Trigonal MoNb2TaC4 from first principles

MoNb2TaC4 was modelled from VNb2TaC4 (R3m; itself made from TaC by substitution) by replacing V by Mo.

Method
VASP relaxed the cell in PBE, with PBE PAW potentials (C, Nb_sv, Mo_sv, Ta_pv), a 520 eV cutoff, Gaussian smearing of 0.1 eV. A copy was also relaxed with the machine-learned potential PET-OMat-S.

Computing times, on virtual CPUs of a shared server
Method | k-points | Work | Runs | Total CPU time
PBE (VASP) | 14×14×14 | 5 cells of 8 atoms, relaxed | 30 | 7.7 h
r2SCAN (VASP) | 14×14×14 | 5 cells of 8 atoms, fixed geometry | 13 | 3.6 h
PET-OMat-S | n/a | 5 cells of 8 atoms, relaxed, some with phonons and elastic constants | 248 | 4.6 min
This crystal was computed as one of a series. A total includes any relaxation, mostly from another method's geometry, and further runs for band edges, spin states, other properties or references, whose cells and meshes can differ.

A machine-learned potential finds that this structure, once disturbed, distorts and gains at least 8 meV per atom. The formation energy's elemental references include diamond-cubic C. The density of states is a broadened average over interpolated bands, and can be 20% or more from the value at the Fermi level itself.

Structure
The crystal is trigonal (R3m). Its primitive cell in POSCAR format:
MoNb2TaC4
1.0
0 -1.5768 -2.7311
0 -3.1537 0
-10.2552 1.5768 0.9104
C Mo Nb Ta
4 1 2 1
Direct
0.6258 0.6258 0.8774
0.8763 0.8763 0.6288
0.1242 0.1242 0.3725
0.3737 0.3737 0.1212
0.9998 0.9998 0.9995
0.4997 0.4997 0.499
0.7494 0.7494 0.2483
0.2511 0.2511 0.7534

Properties
Formation energy (eV/atom): PBE gives −0.445, PET-OMat-S gives −0.391
Volume per atom (Å³): PBE gives 11.04, PET-OMat-S gives 11.13
Bulk modulus (GPa): PET-OMat-S gives 301
Density of states at E_F (states/eV per atom): PBE gives 0.39

It has no band gap in PBE, and the states at the Fermi level are mainly Nb d and Mo d.

Stability
At 0 K, PET-OMat-S finds it unstable, with imaginary vibration in a supercell of 32 atoms (down to 155i cm⁻¹).